Crystal record: Tl2GeClBr5 (I4mm)

This crystal was derived from Cs2GeClBr5 (I4mm) by replacing Cs by Tl.

Method
HSE06: hybrid DFT (VASP), gave the structure
r2SCAN: meta-GGA DFT (VASP), relaxed for itself
PET-OMat-S: machine-learned potential, relaxed for itself

Computing times, on virtual CPUs of a shared AMD EPYC server
Method | k-points | One run
HSE06 (VASP) | 2×2×2 | not given
r2SCAN (VASP) | 5×5×5 | not given
SCAN (GPAW) | 5×5×5 | 3.2 min on 6 CPUs
TASK (GPAW) | 5×5×5 | 3.6 min on 4 CPUs
CAM-B3LYP (VASP) | 2×2×2 | not given
PET-OMat-S | n/a | under 1 s on 1 CPU
One run is the wall time to compute the 9-atom cell from scratch, at fixed geometry with those k-points, plus any analysis of its bands, orbitals and charges, which differs between methods. Semilocal runs correct the energies, forces and stresses of HSE06 (VASP) and CAM-B3LYP (VASP) for a coarse k-mesh, and a single run's time leaves them out.

A machine-learned potential finds that this structure, once disturbed, distorts and gains at least 6 meV per atom. Spin-orbit coupling is left out of the properties listed below, though the crystal holds Tl. The formation energy's elemental references include the Br2 molecule. The HSE06 k-mesh is coarse, which can put its gap about 0.05 eV off.

Structure
data_Tl2GeClBr5
_symmetry_space_group_name_H-M 'I4mm'
_symmetry_Int_Tables_number 107
_cell_length_a 7.413
_cell_length_b 7.413
_cell_length_c 10.249
_cell_angle_alpha 90
_cell_angle_beta 90
_cell_angle_gamma 90
loop_
_atom_site_label
_atom_site_fract_x
_atom_site_fract_y
_atom_site_fract_z
Cl1 0 0 0.0242
Ge1 0 0 0.2473
Br1 0 0 0.4889
Br2 0.2367 0.2367 0.2486
Tl1 0 0.5 0.0031

Properties
Method | Band gap (eV) | Formation energy (eV/atom) | Volume per atom (Å³) | Harmonic-mean electron mass (m_e)
HSE06 | 2.00 | −0.816 | 31.29 | 0.387
r2SCAN | 1.02 | −0.927 | 29.96 | 0.325
PET-OMat-S | n/a | −0.855 | 32.15 | n/a

In HSE06 the valence edge is mainly Br p; the conduction edge is mainly Ge s and Br p. CAM-B3LYP typically makes a semiconductor's gap 2.5 eV too wide. The hybrid CAM-B3LYP in the program VASP disagrees on the band gap, giving 4.68 eV. PBEsol in the program VASP disagrees on the band gap, giving 0.45 eV.

Stability
At 0 K, PET-OMat-S finds it unstable, with imaginary vibration at the zone centre (down to 29i cm⁻¹).